Relaxed structures: Mn2Sb

In Mn2Sb, the spins of the Mn atoms were started parallel, alternating in sign from one plane of Mn to the next, or absent. The atoms, the lattice and the sizes of the moments relaxed in each state.

Mn2Sb (P4/nmm), spins ferromagnetic, relaxed in PBEsol (Quantum ESPRESSO) (doubtful):
{"group": "P4/nmm", "origin": 2, "cell": {"a": 3.872, "c": 6.284}, "sites": [["Mn", "2a", 0.25, 0.75, 0], ["Mn", "2c", 0.25, 0.25, 0.7149], ["Sb", "2c", 0.25, 0.25, 0.2885]]}

Mn2Sb (started in P4/nmm), spins alternating (100) planes, relaxed in PBEsol (Quantum ESPRESSO):
{"group": "Pmmn", "origin": 2, "cell": {"a": 3.88, "b": 3.881, "c": 5.927}, "sites": [["Mn", "2a", 0.25, 0.25, 0.0001], ["Mn", "2b", 0.25, 0.75, 0.7641], ["Sb", "2b", 0.25, 0.75, 0.3096]]}

Mn2Sb (P4/nmm), spins alternating (110) planes, relaxed in PBEsol (Quantum ESPRESSO):
{"group": "P4/nmm", "origin": 2, "cell": {"a": 3.858, "c": 6.248}, "sites": [["Mn", "2a", 0.25, 0.75, 0], ["Mn", "2c", 0.25, 0.25, 0.269], ["Sb", "2c", 0.25, 0.25, 0.7015]]}
